Relaxed structures: Ba5Ca

Films of Ba5Ca were cut with (110) or (101) faces. Each has the bulk's composition, and bare surfaces. Indices refer to the conventional cell of the ordered crystal (P4/mmm). On the cubic axes of the simpler crystal in which Ca and Ba aren't told apart, (110) is of the type {110} and (101) is of the type {310}. The in-plane lattice was held at the bulk's, and all atoms relaxed.

Ba5Ca (P4/mmm), relaxed in r2SCAN:
{"group": "P4/mmm", "cell": {"a": 5.052, "c": 14.381}, "sites": [["Ba", "1a", 0, 0, 0], ["Ba", "2g", 0, 0, 0.3485], ["Ba", "2h", 0.5, 0.5, 0.174], ["Ca", "1d", 0.5, 0.5, 0.5]]}

Ba5Ca (P4/mmm), relaxed in PBEsol:
{"group": "P4/mmm", "cell": {"a": 4.846, "c": 14.026}, "sites": [["Ba", "1a", 0, 0, 0], ["Ba", "2g", 0, 0, 0.3468], ["Ba", "2h", 0.5, 0.5, 0.1726], ["Ca", "1d", 0.5, 0.5, 0.5]]}

The (110) surface of Ba5Ca (P4/mmm), 10.3 Å film, relaxed in r2SCAN:
18
Lattice="14.3805 0 0 0 7.1443 0 0 0 19.8536" pbc="T T F"
Ba 2.469 0 6.362
Ba 11.912 0 6.362
Ba 0 3.572 6.397
Ba 4.95 3.572 6.498
Ba 9.431 3.572 6.498
Ca 7.19 0 6.67
Ba 0 0 9.927
Ba 4.891 0 9.927
Ba 9.49 0 9.927
Ba 2.443 3.572 9.927
Ca 7.19 3.572 9.927
Ba 11.938 3.572 9.927
Ca 7.19 0 13.183
Ba 4.95 3.572 13.356
Ba 9.431 3.572 13.356
Ba 2.469 0 13.491
Ba 11.912 0 13.491
Ba 0 3.572 13.457

The (110) surface of Ba5Ca (P4/mmm), 10.3 Å film, relaxed in PBEsol:
18
Lattice="14.0258 0 0 0 6.8536 0 0 0 19.8536" pbc="T T F"
Ba 2.396 0 6.492
Ba 11.63 0 6.492
Ba 0 3.427 6.506
Ba 4.817 3.427 6.6
Ba 9.209 3.427 6.6
Ca 7.013 0 6.759
Ba 0 0 9.927
Ba 4.763 0 9.927
Ba 9.263 0 9.927
Ba 2.37 3.427 9.927
Ca 7.013 3.427 9.927
Ba 11.656 3.427 9.927
Ca 7.013 0 13.095
Ba 0 3.427 13.347
Ba 4.817 3.427 13.253
Ba 9.209 3.427 13.253
Ba 2.396 0 13.362
Ba 11.63 0 13.362

The (101) surface of Ba5Ca (P4/mmm), 13.7 Å film, relaxed in r2SCAN:
18
Lattice="15.2419 0 0 0 5.0518 0 0 0 25.338" pbc="T T F"
Ba 2.11 2.526 6.332
Ba 8.652 0 6.38
Ba 13.54 0 7.62
Ca 5.939 2.526 8.325
Ba 10.361 2.526 9.501
Ba 3.027 0 9.713
Ba 15.088 2.526 10.873
Ba 7.361 0 11.236
Ba 11.991 0 12.669
Ca 4.37 2.526 12.669
Ba 1.378 0 14.102
Ba 8.893 2.526 14.465
Ba 5.712 0 15.625
Ba 13.62 2.526 15.837
Ca 2.8 2.526 17.013
Ba 10.441 0 17.718
Ba 0.088 0 18.958
Ba 6.63 2.526 19.006

The (101) surface of Ba5Ca (P4/mmm), 13.7 Å film, relaxed in PBEsol:
18
Lattice="14.8395 0 0 0 4.8462 0 0 0 25.338" pbc="T T F"
Ba 8.447 0 6.602
Ba 1.949 2.423 6.576
Ba 13.117 0 7.735
Ca 5.747 2.423 8.478
Ba 10.1 2.423 9.62
Ba 2.916 0 9.843
Ba 14.638 2.423 10.887
Ba 7.187 0 11.303
Ba 11.674 0 12.669
Ca 4.254 2.423 12.669
Ba 1.322 0 14.035
Ba 8.709 2.423 14.451
Ba 5.593 0 15.495
Ba 13.248 2.423 15.718
Ca 2.762 2.423 16.86
Ba 10.231 0 17.603
Ba 0.062 0 18.736
Ba 6.56 2.423 18.762
